Relaxed structures: HfZrGe2O8

In HfZrGe2O8, one Ge atom in 4 (site 2 of 2) was replaced by Al, Ga or Bi. All runs used one cell of 24 atoms, in which the atoms and the lattice relaxed.

Al substituting for Ge (site 2 of 2) in HfZrGe2O8 (I-4), 1 in 4, spin-polarized, relaxed in PBE:
24
Lattice="-2.4554 -2.4565 -5.3106 2.4554 2.4565 -5.3106 4.9097 -4.9119 0" pbc="T T T"
Hf 2.455 -2.456 -10.584
O 3.57 -4.063 -9.752
O 1.34 -0.849 -9.752
Zr 2.492 -4.902 -7.967
Zr 2.418 -0.009 -7.967
O 4.077 -3.745 -7.093
O 0.832 -1.167 -7.093
O 3.307 -6.022 -6.186
O 1.605 -3.772 -6.176
O 3.305 -1.14 -6.176
O 1.602 1.11 -6.186
Ge 2.455 -2.456 -5.3
Hf 0 0 -5.346
O 3.775 -3.313 -4.439
O 1.135 -1.599 -4.439
O 3.772 -5.755 -3.539
O 1.157 -4.059 -3.527
O 3.753 -0.853 -3.527
O 1.138 0.843 -3.539
Ge 2.476 -4.892 -2.655
Ge 2.434 -0.02 -2.655
O 3.313 -3.583 -1.773
O 1.596 -1.329 -1.773
Al 0 0 -0.01

Ga substituting for Ge (site 2 of 2) in HfZrGe2O8 (I-4), 1 in 4, spin-polarized, relaxed in PBE:
24
Lattice="-2.4671 -2.4669 -5.3207 2.4671 2.4669 -5.3207 4.9339 -4.9335 0" pbc="T T T"
Hf 2.467 -2.467 -10.612
O 3.536 -4.062 -9.745
O 1.397 -0.872 -9.745
Zr 2.493 -4.914 -7.981
Zr 2.441 -0.019 -7.981
O 4.095 -3.752 -7.108
O 0.839 -1.182 -7.108
O 3.342 -5.999 -6.222
O 1.613 -3.787 -6.186
O 3.321 -1.147 -6.186
O 1.592 1.065 -6.222
Ge 2.467 -2.467 -5.31
Hf 0 0 -5.35
O 3.791 -3.328 -4.449
O 1.143 -1.606 -4.449
O 3.794 -5.784 -3.544
O 1.179 -4.076 -3.535
O 3.754 -0.857 -3.535
O 1.14 0.851 -3.544
Ge 2.496 -4.917 -2.661
Ge 2.438 -0.017 -2.661
O 3.331 -3.602 -1.777
O 1.603 -1.331 -1.777
Ga 0 0 -0.008

Bi substituting for Ge (site 2 of 2) in HfZrGe2O8 (I-4), 1 in 4, spin-polarized, relaxed in PBE:
24
Lattice="-2.5157 -2.4955 -5.3673 2.5157 2.4955 -5.3673 5.0658 -5.0254 0" pbc="T T T"
Bi 0 0 -10.698
O 3.435 -4.033 -9.754
O 1.631 -0.992 -9.754
Zr 2.512 -4.916 -8.033
Zr 2.554 -0.109 -8.033
O 4.183 -3.788 -7.197
O 0.882 -1.237 -7.197
O 3.515 -5.958 -6.377
O 1.551 0.932 -6.377
O 1.652 -3.854 -6.215
O 3.414 -1.171 -6.215
Hf 0 0 -5.404
Ge 2.533 -2.513 -5.314
O 3.892 -3.414 -4.502
O 1.174 -1.612 -4.502
O 3.851 -5.965 -3.626
O 1.215 0.94 -3.626
O 1.33 -4.091 -3.536
O 3.736 -0.934 -3.536
Ge 2.603 -5.021 -2.695
Ge 2.463 -0.004 -2.695
O 3.498 -3.751 -1.759
O 1.568 -1.274 -1.759
Hf 2.533 -2.513 -0.011
